Orthorhombic SrEuAg2Cu2Ge4 from first principles

SrEuAg2Cu2Ge4 was derived from SrAgCuGe2 (I-4m2) by replacing 50% of the Sr by Eu in an ordered pattern.

Structure relaxed by PBEsol in our DFT code. Also run on that structure: rev-vdW-DF2+U (VASP; U = 6 eV on Eu f). Relaxed separately: the hybrid HSE06 (our DFT code).

Computing times, on virtual CPUs of a shared AMD EPYC server
Method | k-points | One run
PBEsol (our DFT code) | 6×6×5 | 2.6 min on 1 CPU
rev-vdW-DF2+U (VASP) | 6×6×5 | not given
r2SCAN (our DFT code) | 6×6×5 | 2.5 min on 1 CPU
HSE06 (our DFT code) | 6×6×5 | 3.1 min on 16 CPUs
One run is the wall time to compute the 10-atom cell from scratch, at fixed geometry with those k-points, plus any analysis of its bands, orbitals and charges, which differs between methods.

PBEsol: Without U the 4f levels lie too near the Fermi level. HSE06: An open 4f shell can settle in one of several states, which need not be the lowest. rev-vdW-DF2+U: An open 4f shell can settle in one of several states. HSE06 tends to make a metal's bands too wide and its moments too large, so a GGA is often nearer to measurement. Bulk SrEuAg2Cu2Ge4 was computed with parallel spins. At its relaxed geometry under PBEsol, the lower of two antiparallel starts ends within 15 meV per magnetic atom, so the true order is left open.

data_SrEuAg2Cu2Ge4
_symmetry_space_group_name_H-M 'C222'
_symmetry_Int_Tables_number 21
_cell_length_a 6.047
_cell_length_b 10.455
_cell_length_c 6.019
_cell_angle_alpha 90
_cell_angle_beta 90
_cell_angle_gamma 90
loop_
_atom_site_label
_atom_site_fract_x
_atom_site_fract_y
_atom_site_fract_z
Cu1 0.25 0.25 0.2474
Ge1 0 0.3821 0
Ge2 0 0.1188 0.5
Eu1 0 0 0
Sr1 0 0.5 0.5
Ag1 0.25 0.75 0.2484

At 0 K, PBEsol finds no imaginary vibration at the zone centre.

Property | Method and value
Formation energy (eV/atom) | PBEsol gives −0.403, HSE06 gives −0.347
Spin moment per atom (μB) | PBEsol gives 0.67, HSE06 gives 0.69, rev-vdW-DF2+U gives 0.70
Volume per atom (Å³) | PBEsol gives 19.02, HSE06 gives 20.07
Bulk modulus (GPa) | PBEsol gives 82

It has no band gap in PBEsol, and the states at the Fermi level are mainly Eu f. It has none in HSE06 either.